Relaxed structures: Y3MoO6

Biaxial strain was applied to Y3MoO6 in the (10-10) plane. Positive strain is tensile. Indices refer to the conventional cell of the ordered crystal (R-3). The atoms and the rest of the lattice relaxed, so that the only stress is the imposed one.

Y3MoO6 (R-3), relaxed in r2SCAN (VASP) (doubtful: a missing or small moment may come from starting with too little spin, or none):
{"group": "R-3", "cell": {"a": 9.841, "c": 9.418}, "sites": [["Mo", "3a", 0, 0, 0], ["Mo", "3b", 0, 0, 0.5], ["O", "18f", 0.0313, 0.2127, 0.9035], ["O", "18f", 0.044, 0.1956, 0.3934], ["Y", "18f", 0.0467, 0.2687, 0.1621]]}

Y3MoO6 (R-3), +1% biaxial strain in the (10-10) plane, relaxed in r2SCAN (VASP) (doubtful: a missing or small moment may come from starting with too little spin, or none):
{"group": "P-1", "cell": {"a": 6.427, "b": 6.52, "c": 6.542, "alpha": 99.09, "beta": 97.95, "gamma": 97.58}, "sites": [["Mo", "1a", 0, 0, 0], ["Mo", "1h", 0.5, 0.5, 0.5], ["O", "2i", 0.0551, 0.902, 0.3075], ["O", "2i", 0.0776, 0.6917, 0.9305], ["O", "2i", 0.2015, 0.439, 0.5429], ["O", "2i", 0.3088, 0.0706, 0.924], ["O", "2i", 0.4374, 0.5498, 0.1969], ["O", "2i", 0.4496, 0.806, 0.5636], ["Y", "2i", 0.1014, 0.7928, 0.6146], ["Y", "2i", 0.2128, 0.3897, 0.8915], ["Y", "2i", 0.3841, 0.8991, 0.2131]]}

Y3MoO6 (R-3), +1% biaxial strain in the (10-10) plane, relaxed in PBEsol (VASP) (doubtful: a missing or small moment may come from starting with too little spin, or none):
{"group": "P-1", "cell": {"a": 6.409, "b": 6.481, "c": 6.482, "alpha": 98.78, "beta": 97.61, "gamma": 97.6}, "sites": [["Mo", "1a", 0, 0, 0], ["Mo", "1h", 0.5, 0.5, 0.5], ["O", "2i", 0.0589, 0.3056, 0.9095], ["O", "2i", 0.0855, 0.9352, 0.6935], ["O", "2i", 0.1977, 0.5434, 0.4367], ["O", "2i", 0.3073, 0.9192, 0.0659], ["O", "2i", 0.4365, 0.1983, 0.5436], ["O", "2i", 0.4553, 0.5637, 0.8033], ["Y", "2i", 0.1029, 0.6134, 0.7907], ["Y", "2i", 0.2097, 0.8934, 0.3875], ["Y", "2i", 0.386, 0.21, 0.8957]]}

Y3MoO6 (R-3), +2% biaxial strain in the (10-10) plane, relaxed in r2SCAN (VASP) (doubtful: a missing or small moment may come from starting with too little spin, or none):
{"group": "P-1", "cell": {"a": 6.385, "b": 6.566, "c": 6.585, "alpha": 99.52, "beta": 97.23, "gamma": 96.92}, "sites": [["Mo", "1a", 0, 0, 0], ["Mo", "1h", 0.5, 0.5, 0.5], ["O", "2i", 0.0488, 0.8978, 0.305], ["O", "2i", 0.0715, 0.6922, 0.9255], ["O", "2i", 0.2051, 0.44, 0.5436], ["O", "2i", 0.3094, 0.0761, 0.9328], ["O", "2i", 0.4365, 0.5574, 0.195], ["O", "2i", 0.4425, 0.8099, 0.5621], ["Y", "2i", 0.0966, 0.7924, 0.6116], ["Y", "2i", 0.218, 0.3944, 0.8946], ["Y", "2i", 0.386, 0.9041, 0.2176]]}

Y3MoO6 (R-3), +2% biaxial strain in the (10-10) plane, relaxed in PBEsol (VASP) (doubtful: a missing or small moment may come from starting with too little spin, or none):
{"group": "P-1", "cell": {"a": 6.374, "b": 6.523, "c": 6.524, "alpha": 99.22, "beta": 96.92, "gamma": 96.9}, "sites": [["Mo", "1a", 0, 0, 0], ["Mo", "1h", 0.5, 0.5, 0.5], ["O", "2i", 0.054, 0.3041, 0.9047], ["O", "2i", 0.0838, 0.9329, 0.6941], ["O", "2i", 0.1983, 0.5446, 0.437], ["O", "2i", 0.3081, 0.9264, 0.0705], ["O", "2i", 0.4365, 0.1993, 0.5462], ["O", "2i", 0.4519, 0.5644, 0.8043], ["Y", "2i", 0.0983, 0.6115, 0.7895], ["Y", "2i", 0.2118, 0.8934, 0.3904], ["Y", "2i", 0.3867, 0.2122, 0.8991]]}

Y3MoO6 (R-3), +3% biaxial strain in the (10-10) plane, relaxed in r2SCAN (VASP) (doubtful: a missing or small moment may come from starting with too little spin, or none):
{"group": "P-1", "cell": {"a": 6.347, "b": 6.615, "c": 6.625, "alpha": 99.92, "beta": 96.5, "gamma": 96.32}, "sites": [["Mo", "1a", 0, 0, 0], ["Mo", "1h", 0.5, 0.5, 0.5], ["O", "2i", 0.0436, 0.8958, 0.3029], ["O", "2i", 0.0667, 0.6929, 0.9213], ["O", "2i", 0.2068, 0.4413, 0.5466], ["O", "2i", 0.3106, 0.0827, 0.943], ["O", "2i", 0.4355, 0.5646, 0.1943], ["O", "2i", 0.4362, 0.8127, 0.5605], ["Y", "2i", 0.0904, 0.7897, 0.6073], ["Y", "2i", 0.2219, 0.3982, 0.8979], ["Y", "2i", 0.3881, 0.9092, 0.2216]]}

Y3MoO6 (R-3), +3% biaxial strain in the (10-10) plane, relaxed in PBEsol (VASP) (doubtful: a missing or small moment may come from starting with too little spin, or none):
{"group": "P-1", "cell": {"a": 6.34, "b": 6.566, "c": 6.568, "alpha": 99.65, "beta": 96.25, "gamma": 96.23}, "sites": [["Mo", "1a", 0, 0, 0], ["Mo", "1h", 0.5, 0.5, 0.5], ["O", "2i", 0.0491, 0.3023, 0.9014], ["O", "2i", 0.0805, 0.9295, 0.6947], ["O", "2i", 0.199, 0.5466, 0.4377], ["O", "2i", 0.3094, 0.9346, 0.0759], ["O", "2i", 0.4361, 0.2, 0.5502], ["O", "2i", 0.4476, 0.5648, 0.8056], ["Y", "2i", 0.0934, 0.6084, 0.7874], ["Y", "2i", 0.2144, 0.8946, 0.3933], ["Y", "2i", 0.3878, 0.2149, 0.9034]]}

Y3MoO6 (R-3), +3% biaxial strain in the (10-10) plane, other dimensions held, relaxed in r2SCAN (VASP) (doubtful: a missing or small moment may come from starting with too little spin, or none):
{"group": "P-1", "cell": {"a": 6.537, "b": 6.649, "c": 6.649, "alpha": 99.33, "beta": 97.52, "gamma": 97.52}, "sites": [["Mo", "1a", 0, 0, 0], ["Mo", "1h", 0.5, 0.5, 0.5], ["O", "2i", 0.0535, 0.9022, 0.3055], ["O", "2i", 0.0655, 0.6928, 0.9229], ["O", "2i", 0.2102, 0.4384, 0.5448], ["O", "2i", 0.3062, 0.0766, 0.9325], ["O", "2i", 0.4373, 0.8102, 0.5616], ["O", "2i", 0.4374, 0.5642, 0.1932], ["Y", "2i", 0.0961, 0.7936, 0.6108], ["Y", "2i", 0.2206, 0.3957, 0.8979], ["Y", "2i", 0.3876, 0.9069, 0.2202]]}

Y3MoO6 (R-3), +3% biaxial strain in the (10-10) plane, other dimensions held, relaxed in PBEsol (VASP) (doubtful: a missing or small moment may come from starting with too little spin, or none):
{"group": "P-1", "cell": {"a": 6.487, "b": 6.597, "c": 6.597, "alpha": 99.03, "beta": 97.23, "gamma": 97.23}, "sites": [["Mo", "1a", 0, 0, 0], ["Mo", "1h", 0.5, 0.5, 0.5], ["O", "2i", 0.0586, 0.9093, 0.3038], ["O", "2i", 0.081, 0.6948, 0.9314], ["O", "2i", 0.2002, 0.4367, 0.5473], ["O", "2i", 0.3064, 0.0714, 0.9268], ["O", "2i", 0.4375, 0.5505, 0.1999], ["O", "2i", 0.4485, 0.8026, 0.5647], ["Y", "2i", 0.0963, 0.7881, 0.6098], ["Y", "2i", 0.2132, 0.3919, 0.8968], ["Y", "2i", 0.3888, 0.9018, 0.2134]]}
